Tetragonal BaZnSi3 from first principles

BaZnSi3 was derived from BaZnAl3 (I-4m2) by replacing Al by Si.

Our DFT code relaxed the cell in r2SCAN, with our DFT code's soft PAW datasets, plane waves to 500 eV, Gaussian smearing of 0.1 eV. A copy was also relaxed with the hybrid HSE06 (our DFT code).

Computing times, on virtual CPUs of a shared AMD EPYC server
Method | k-points | One run
r2SCAN (our DFT code) | 9×9×9 | 37 s on 1 CPU
r2SCAN-L (VASP) | 9×9×9 | not given
r2SCAN+D4+SOC (our DFT code) | 9×9×9 | 79 s on 1 CPU
HSE06 (our DFT code) | 7×7×7 | 65 s on 2 CPUs
One run is the wall time to compute the 5-atom cell from scratch, at fixed geometry with those k-points, plus any analysis of its bands, orbitals and charges, which differs between methods.

The cell's proportions changed by 24% as it relaxed. The plasma energy is the unscreened one, from the bands' slopes on the Fermi surface, which was sampled on a fine grid of its own, and not on the k-mesh. It is not the plasmon's energy, which is shifted by transitions between bands. Among metals that have been measured, Drude fits to optical data mostly come within 10% of such values for simple and noble metals. They are up to about 40% lower for transition metals and their compounds, and lower still for strongly correlated ones. The mean over directions is a root mean square, and can be far from the value in any one direction: here the values in the basal plane and along c differ by a factor of up to 4.0. The resistivity is only the part that phonons cause in a perfect, ordered crystal, by the Boltzmann equation with harmonic phonons and no thermal expansion. In tests, half of 74 compounds measured 1.1 to 2 times r2SCAN's value, or 1.2 to 2.1 times PBEsol's, in part from their defects. A quarter measured more, carbides often several times as much, and a few about a third less than was computed. The mean over directions is the inverse of the mean conductivity, and is near a polycrystal's value. HSE06 tends to make a metal's bands too wide and its moments too large, so a GGA is often nearer to measurement.

Property | Method and value
Formation energy (eV/atom) | r2SCAN gives −0.170, HSE06 gives −0.152
Volume per atom (Å³) | r2SCAN gives 20.58, HSE06 gives 20.50
Resistivity from phonons at 300 K (mean over directions), in μΩ cm | r2SCAN gives 47.4
Drude plasma energy (mean over directions), in eV | r2SCAN gives 4.78

It has no band gap in r2SCAN. It has none in HSE06 either. PBEsol in our DFT code disagrees on the resistivity from phonons at 300 K (mean over directions), giving 30.3 μΩ cm.

At 0 K, r2SCAN finds no imaginary vibration in a supercell of 135 atoms.

data_BaZnSi3
_symmetry_space_group_name_H-M 'I-4m2'
_symmetry_Int_Tables_number 119
_cell_length_a 4.668
_cell_length_b 4.668
_cell_length_c 9.445
_cell_angle_alpha 90
_cell_angle_beta 90
_cell_angle_gamma 90
loop_
_atom_site_label
_atom_site_fract_x
_atom_site_fract_y
_atom_site_fract_z
Si1 0.5 0 0.25
Si2 0 0 0.3687
Zn1 0 0.5 0.25
Ba1 0 0 0